Relaxed structures: Mn2CoIn

One point defect at a time was put into Mn2CoIn: Mn vacancy (next to 4 Co and 4 Mn); In-on-Mn antisite (next to 4 Co and 4 Mn). The perfect cell has 32 atoms. Its lattice was held, and the atoms relaxed.

A neutral Mn vacancy (next to 4 Co and 4 Mn) in Mn2CoIn (F-43m), 32-atom cell, spin-polarized, relaxed in PBEsol (doubtful):
{"group": "F-43m", "cell": {"a": 11.92}, "sites": [["Co", "16e", 0.1236, 0.1236, 0.8764], ["Co", "16e", 0.1256, 0.1256, 0.3744], ["In", "4a", 0, 0, 0], ["In", "4b", 0, 0, 0.5], ["In", "24g", 0.0019, 0.25, 0.75], ["Mn", "4c", 0.25, 0.25, 0.25], ["Mn", "16e", 0.1243, 0.1243, 0.6243], ["Mn", "16e", 0.1255, 0.1255, 0.1255], ["Mn", "24f", 0, 0, 0.2486]]}

A neutral Mn vacancy (next to 4 Co and 4 Mn) in Mn2CoIn (F-43m), 32-atom cell, spin-polarized, relaxed in r2SCAN (doubtful):
{"group": "F-43m", "cell": {"a": 12.416}, "sites": [["Co", "16e", 0.1241, 0.1241, 0.3759], ["Co", "16e", 0.1295, 0.1295, 0.8705], ["In", "4a", 0, 0, 0], ["In", "4b", 0, 0, 0.5], ["In", "24g", 0.0007, 0.25, 0.25], ["Mn", "4c", 0.25, 0.25, 0.25], ["Mn", "16e", 0.1252, 0.1252, 0.1252], ["Mn", "16e", 0.1277, 0.1277, 0.6277], ["Mn", "24f", 0, 0, 0.2493]]}

A neutral In-on-Mn antisite (next to 4 Co and 4 Mn) in Mn2CoIn (F-43m), 32-atom cell, spin-polarized, relaxed in PBEsol (doubtful):
{"group": "F-43m", "cell": {"a": 11.92}, "sites": [["Co", "16e", 0.1234, 0.3766, 0.6234], ["Co", "16e", 0.1246, 0.1246, 0.3754], ["In", "4a", 0, 0, 0], ["In", "4b", 0, 0, 0.5], ["In", "4d", 0.25, 0.25, 0.75], ["In", "24g", 0.0032, 0.25, 0.25], ["Mn", "4c", 0.25, 0.25, 0.25], ["Mn", "16e", 0.1217, 0.1217, 0.6217], ["Mn", "16e", 0.1243, 0.3757, 0.3757], ["Mn", "24f", 0, 0, 0.2495]]}

A neutral In-on-Mn antisite (next to 4 Co and 4 Mn) in Mn2CoIn (F-43m), 32-atom cell, spin-polarized, relaxed in r2SCAN (doubtful: the run may have ended in a false, metastable or unconverged electronic or spin state):
{"group": "F-43m", "cell": {"a": 12.416}, "sites": [["Co", "16e", 0.1218, 0.1218, 0.3782], ["Co", "16e", 0.1226, 0.1226, 0.8774], ["In", "4a", 0, 0, 0], ["In", "4b", 0, 0, 0.5], ["In", "4d", 0.25, 0.25, 0.75], ["In", "24g", 0.003, 0.25, 0.25], ["Mn", "4c", 0.25, 0.25, 0.25], ["Mn", "16e", 0.1223, 0.1223, 0.6223], ["Mn", "16e", 0.124, 0.124, 0.124], ["Mn", "24f", 0, 0, 0.2493]]}
